Sc3CoAg2 (Cmmm)

The starting structure is a calculated one from the Alexandria database (agm005714933).

How was it computed?
Structure relaxed by r2SCAN in our DFT code. Relaxed separately: the hybrid HSE06 (our DFT code), PBEsol (VASP) and the machine-learned potential PET-OMat-S.

Computing times, on virtual CPUs of a shared AMD EPYC server
Method | k-points | One run
r2SCAN (our DFT code) | 7×7×5 | 1.8 min on 1 CPU
r2SCAN (VASP) | 7×7×5 | not given
PBEsol (VASP) | 7×7×5 | not given
MVS (VASP) | 7×7×5 | not given
r2SCAN+rVV10 (our DFT code) | 7×7×5 | 60 s on 1 CPU
HSE06 (our DFT code) | 7×7×5 | 63 s on 12 CPUs
HISS (our DFT code) | 7×7×5 | 96 s on 12 CPUs
PET-OMat-S | n/a | under 1 s on 1 CPU
One run is the wall time to compute the 12-atom cell from scratch, at fixed geometry with those k-points, plus any analysis of its bands, orbitals and charges, which differs between methods.

The properties listed below are for a state with no moment on Co. HSE06 tends to make a metal's bands too wide and its moments too large, so a GGA is often nearer to measurement. The density of states is a broadened average over interpolated bands, and can be 20% or more from the value at the Fermi level itself. The k-mesh alone can make changes of about 3% in the density of states, so its trend here is hardly resolved.

Where are the atoms?
{"space_group": "Cmmm (No. 65)", "abc_angstrom": [4.634, 13.852, 6.814], "angles": [90, 90, 90], "sites": [["Sc", "4k", 0, 0, 0.2336], ["Sc", "8n", 0, 0.3265, 0.2255], ["Co", "4i", 0, 0.1683, 0], ["Ag", "2b", 0, 0.5, 0], ["Ag", "2c", 0, 0.5, 0.5], ["Ag", "4j", 0, 0.1649, 0.5]]}

What is known of its stability?
At 0 K, LDA in our DFT code finds no imaginary vibration at the zone centre.

What does the calculation predict?
Formation energy (eV/atom): r2SCAN gives −0.249, HSE06 gives −0.198, PBEsol gives −0.303, PET-OMat-S gives −0.293
Volume per atom (Å³): r2SCAN gives 18.22, HSE06 gives 18.42, PBEsol gives 17.73, PET-OMat-S gives 18.65
Bulk modulus (GPa): PET-OMat-S gives 85
Density of states within 0.4 eV of E_F (states/eV per atom): r2SCAN gives 0.72, HSE06 gives 0.55, PBEsol gives 0.78
Highest phonon at Γ (cm⁻¹): PET-OMat-S gives 239

It has no band gap in r2SCAN. It has none in HSE06 or HISS either.